Relaxed structures: B2AsSb

Biaxial strain was applied to B2AsSb in the (001) plane. Positive strain is tensile. The atoms and the rest of the lattice relaxed, so that the only stress is the imposed one.

B2AsSb (P-4m2), relaxed in LDA (VASP):
{"group": "P-4m2", "cell": {"a": 3.516, "c": 4.997}, "sites": [["As", "1a", 0, 0, 0], ["B", "2g", 0, 0.5, 0.7712], ["Sb", "1c", 0.5, 0.5, 0.5]]}

B2AsSb (P-4m2), -2% biaxial strain in the (001) plane, relaxed in PBE (Quantum ESPRESSO):
{"group": "P-4m2", "cell": {"a": 3.49, "c": 5.112}, "sites": [["As", "1a", 0, 0, 0], ["B", "2g", 0, 0.5, 0.7708], ["Sb", "1c", 0.5, 0.5, 0.5]]}

B2AsSb (P-4m2), -2% biaxial strain in the (001) plane, relaxed in LDA (VASP):
{"group": "P-4m2", "cell": {"a": 3.446, "c": 5.056}, "sites": [["As", "1a", 0, 0, 0], ["B", "2g", 0, 0.5, 0.7719], ["Sb", "1c", 0.5, 0.5, 0.5]]}

B2AsSb (P-4m2), -2% biaxial strain in the (001) plane, relaxed in r2SCAN (VASP):
{"group": "P-4m2", "cell": {"a": 3.478, "c": 5.095}, "sites": [["As", "1a", 0, 0, 0], ["B", "2g", 0, 0.5, 0.7713], ["Sb", "1c", 0.5, 0.5, 0.5]]}

B2AsSb (P-4m2), -2% biaxial strain in the (001) plane, relaxed in WC (SIESTA):
{"group": "P-4m2", "cell": {"a": 3.493, "c": 5.115}, "sites": [["As", "1a", 0, 0, 0], ["B", "2g", 0, 0.5, 0.77], ["Sb", "1c", 0.5, 0.5, 0.5]]}

B2AsSb (P-4m2), -1% biaxial strain in the (001) plane, relaxed in PBE (Quantum ESPRESSO):
{"group": "P-4m2", "cell": {"a": 3.525, "c": 5.085}, "sites": [["As", "1a", 0, 0, 0], ["B", "2g", 0, 0.5, 0.7704], ["Sb", "1c", 0.5, 0.5, 0.5]]}

B2AsSb (P-4m2), -1% biaxial strain in the (001) plane, relaxed in LDA (VASP):
{"group": "P-4m2", "cell": {"a": 3.481, "c": 5.027}, "sites": [["As", "1a", 0, 0, 0], ["B", "2g", 0, 0.5, 0.7716], ["Sb", "1c", 0.5, 0.5, 0.5]]}

B2AsSb (P-4m2), -1% biaxial strain in the (001) plane, relaxed in r2SCAN (VASP):
{"group": "P-4m2", "cell": {"a": 3.513, "c": 5.07}, "sites": [["As", "1a", 0, 0, 0], ["B", "2g", 0, 0.5, 0.7709], ["Sb", "1c", 0.5, 0.5, 0.5]]}

B2AsSb (P-4m2), -1% biaxial strain in the (001) plane, relaxed in WC (SIESTA):
{"group": "P-4m2", "cell": {"a": 3.529, "c": 5.087}, "sites": [["As", "1a", 0, 0, 0], ["B", "2g", 0, 0.5, 0.7696], ["Sb", "1c", 0.5, 0.5, 0.5]]}

B2AsSb (P-4m2), +1% biaxial strain in the (001) plane, relaxed in PBE (Quantum ESPRESSO):
{"group": "P-4m2", "cell": {"a": 3.597, "c": 5.032}, "sites": [["As", "1a", 0, 0, 0], ["B", "2g", 0, 0.5, 0.7695], ["Sb", "1c", 0.5, 0.5, 0.5]]}

B2AsSb (P-4m2), +1% biaxial strain in the (001) plane, relaxed in LDA (VASP):
{"group": "P-4m2", "cell": {"a": 3.551, "c": 4.968}, "sites": [["As", "1a", 0, 0, 0], ["B", "2g", 0, 0.5, 0.7708], ["Sb", "1c", 0.5, 0.5, 0.5]]}

B2AsSb (P-4m2), +1% biaxial strain in the (001) plane, relaxed in r2SCAN (VASP):
{"group": "P-4m2", "cell": {"a": 3.584, "c": 5.017}, "sites": [["As", "1a", 0, 0, 0], ["B", "2g", 0, 0.5, 0.77], ["Sb", "1c", 0.5, 0.5, 0.5]]}

B2AsSb (P-4m2), +1% biaxial strain in the (001) plane, relaxed in WC (SIESTA):
{"group": "P-4m2", "cell": {"a": 3.6, "c": 5.03}, "sites": [["As", "1a", 0, 0, 0], ["B", "2g", 0, 0.5, 0.7688], ["Sb", "1c", 0.5, 0.5, 0.5]]}

B2AsSb (P-4m2), +2% biaxial strain in the (001) plane, relaxed in PBE (Quantum ESPRESSO):
{"group": "P-4m2", "cell": {"a": 3.632, "c": 5.005}, "sites": [["As", "1a", 0, 0, 0], ["B", "2g", 0, 0.5, 0.7691], ["Sb", "1c", 0.5, 0.5, 0.5]]}

B2AsSb (P-4m2), +2% biaxial strain in the (001) plane, relaxed in LDA (VASP):
{"group": "P-4m2", "cell": {"a": 3.586, "c": 4.937}, "sites": [["As", "1a", 0, 0, 0], ["B", "2g", 0, 0.5, 0.7704], ["Sb", "1c", 0.5, 0.5, 0.5]]}

B2AsSb (P-4m2), +2% biaxial strain in the (001) plane, relaxed in r2SCAN (VASP):
{"group": "P-4m2", "cell": {"a": 3.62, "c": 4.991}, "sites": [["As", "1a", 0, 0, 0], ["B", "2g", 0, 0.5, 0.7695], ["Sb", "1c", 0.5, 0.5, 0.5]]}

B2AsSb (P-4m2), +2% biaxial strain in the (001) plane, relaxed in WC (SIESTA):
{"group": "P-4m2", "cell": {"a": 3.636, "c": 5.001}, "sites": [["As", "1a", 0, 0, 0], ["B", "2g", 0, 0.5, 0.7684], ["Sb", "1c", 0.5, 0.5, 0.5]]}

B2AsSb (P-4m2), +2% biaxial strain in the (001) plane, other dimensions held, relaxed in PBE (Quantum ESPRESSO):
{"group": "P-4m2", "cell": {"a": 3.632, "c": 5.059}, "sites": [["As", "1a", 0, 0, 0], ["B", "2g", 0, 0.5, 0.7689], ["Sb", "1c", 0.5, 0.5, 0.5]]}

B2AsSb (P-4m2), +2% biaxial strain in the (001) plane, other dimensions held, relaxed in LDA (VASP):
{"group": "P-4m2", "cell": {"a": 3.586, "c": 4.997}, "sites": [["As", "1a", 0, 0, 0], ["B", "2g", 0, 0.5, 0.7702], ["Sb", "1c", 0.5, 0.5, 0.5]]}

B2AsSb (P-4m2), +2% biaxial strain in the (001) plane, other dimensions held, relaxed in r2SCAN (VASP):
{"group": "P-4m2", "cell": {"a": 3.62, "c": 5.044}, "sites": [["As", "1a", 0, 0, 0], ["B", "2g", 0, 0.5, 0.7694], ["Sb", "1c", 0.5, 0.5, 0.5]]}

B2AsSb (P-4m2), +2% biaxial strain in the (001) plane, other dimensions held, relaxed in WC (SIESTA):
{"group": "P-4m2", "cell": {"a": 3.636, "c": 5.058}, "sites": [["As", "1a", 0, 0, 0], ["B", "2g", 0, 0.5, 0.7682], ["Sb", "1c", 0.5, 0.5, 0.5]]}
